RbKMnF4 (P4/mmm)

The starting structure is that of K2CuF4 (I4/mcm), with Cu replaced by Mn, and the K on one of its sites replaced by Rb.

VASP relaxed the atoms and the lattice in PBE+U, with PBE PAW potentials (F, K_sv, Mn_pv, Rb_sv), a 520 eV cutoff, Gaussian smearing of 0.05 eV, U = 3.9 eV on Mn d and 4×4×4 k-points along the computed cell's own vectors. r2SCAN was run once at that geometry, with no U, from the same starting spins. The spins are collinear and spin–orbit coupling is left out, so no moment has an orbital part. An atom's moment is the part within a sphere round it, so the atoms' moments needn't add up to the cell's. In a test, such moments on V to Ni lay typically 0.2 to 0.4 μB from measured ordered moments. In a test, a search of spin orders like the one below ended with antiparallel spins for three in four known antiferromagnets, and with parallel ones for seven in eight ferromagnets.

Computing times, on virtual CPUs of a shared Intel Xeon server
Method | k-points | Work | Runs | Total CPU time
PBE+U (VASP) | 4×4×4 | 1 cell of 28 atoms, relaxed | 6 | 6.3 h
r2SCAN (VASP) | 4×4×4 | 1 cell of 28 atoms, fixed geometry | 1 | 2.2 h
A total includes any relaxation, mostly from another method's geometry, and further runs for band edges, spin states, other properties or references, whose cells and meshes can differ.

The PBE+U formation energy is against the pure elements, each relaxed by the same method but with no U on Mn. It includes the fitted corrections of Wang et al. (2021) that the Materials Project uses: −0.462 eV for each F and −1.668 eV for each Mn. In a test on known compounds, such values lay typically 0.05 eV per atom from measured enthalpies, and over 0.18 in one case of ten. It doesn't show whether the crystal is stable against other compounds.

The crystal is tetragonal (P4/mmm). Its 28-atom cell in fractional coordinates:
a, b, c = 6.046, 6.046, 14.425 Å; α, β, γ = 102.1°, 77.9°, 90°
F 0.1713 0.8287 0.6573
F 0.5 0.5 0.5
F 0.0769 0.4231 0.8463
F 0 0.5 0.5
F 0.25 0.25 0
F 0.8287 0.1713 0.3427
F 0.5769 0.9231 0.8463
F 0.9231 0.5769 0.1537
F 0.3287 0.6713 0.3427
F 0.5 0 0.5
F 0.75 0.75 0
F 0.4231 0.0769 0.1537
F 0.25 0.75 0
F 0.6713 0.3287 0.6573
F 0.75 0.25 0
F 0 0 0.5
K 0.4278 0.5722 0.1445
K 0.5722 0.4278 0.8555
K 0.9278 0.0722 0.1445
K 0.0722 0.9278 0.8555
Mn 0.5 0 0
Mn 0 0.5 0
Mn 0.75 0.25 0.5
Mn 0.25 0.75 0.5
Rb 0.3244 0.1756 0.3511
Rb 0.6756 0.8244 0.6489
Rb 0.1756 0.3244 0.6489
Rb 0.8244 0.6756 0.3511

Spin moments in μB, in the same order of atoms:
PBE+U: −0.02 0.00 −0.02 0.00 0.00 0.02 0.02 −0.02 −0.02 0.00 0.00 0.02 0.00 0.02 0.00 0.00 0.00 0.00 0.00 0.00 4.65 −4.65 4.66 −4.66 0.00 0.00 0.00 0.00
r2SCAN: −0.03 0.00 −0.03 0.00 0.00 0.03 0.03 −0.03 −0.03 0.00 0.00 0.03 0.00 0.03 0.00 0.00 0.00 0.00 0.00 0.00 4.59 −4.59 4.59 −4.59 0.00 0.00 0.00 0.00

Net spin moment of the 28-atom cell: PBE+U gives 0.00 μB, r2SCAN gives 0.00 μB
Formation energy: PBE+U gives −3.004 eV/atom
Volume: PBE+U gives 17.99 Å³ per atom

In PBE+U the state given has antiparallel spins that cancel, and a gap at the computed k-points. Its spins started with sizes of 5 μB on Mn. The crystal was first relaxed from a start with parallel spins, and two other patterns of signs were then tried at that geometry. The lower lay 15 meV per atom of Mn below the first state, so it was relaxed in its turn and is the one given. The first had parallel spins, with a net moment of 20.00 μB for this cell. An order that wasn't tried may lie lower. The relaxation kept the symmetry of the atoms and their starting spins. Any distortions of under 0.02 Å were then averaged out. The crystal started in the space group I4/mcm and ended in P4/mmm. That change may belong to this one state at 0 K, and need not be seen in a sample.